ZrTiInN (P-6m2)

The starting structure is that of Zr2InN (P6_3/mmc), with half of the Zr replaced by Ti in one ordered arrangement.

Method
PBE: plane-wave DFT, gave the structure
SevenNet-0: machine-learned potential, relaxed for itself

Computing times, on virtual CPUs of a shared Intel Xeon (Granite Rapids) server
Method | k-points | One run
PBE | 14×14×3 | 82 s on 1 CPU
r2SCAN | 14×14×3 | 77 s on 1 CPU
SevenNet-0 | n/a | under 1 s on 1 CPU
One run is the wall time to compute the 8-atom cell from scratch, at fixed geometry with those k-points, plus any analysis of its bands, orbitals and charges, which differs between methods.

The density of states is a broadened average over interpolated bands, and can be 20% or more from the value at the Fermi level itself.

Structure
The crystal is hexagonal (P-6m2). Its primitive cell in POSCAR format:
ZrTiInN
1.0
3.1934 0 0
-1.5967 2.7656 0
0 0 14.5864
N Ti Zr In
2 2 2 2
Direct
0 0 0.7346
0 0 0.2654
0.6667 0.3333 0.6632
0.6667 0.3333 0.3368
0.3333 0.6667 0.8258
0.3333 0.6667 0.1742
0.6667 0.3333 0
0.3333 0.6667 0.5

Properties
Property | PBE | SevenNet-0
Formation energy (eV/atom) | −1.051 | −1.103
Volume per atom (Å³) | 16.10 | 16.06
Bulk modulus (GPa) | 133 | 141
Density of states at E_F (states/eV per atom) | 0.51 | n/a
Shear modulus (GPa) | 82 | 43
Highest phonon at Γ (cm⁻¹) | 515 | 474

It has no band gap in PBE, and the states at the Fermi level are mainly Ti d and Zr d.

Stability
At 0 K, PBE finds no imaginary vibration at the zone centre.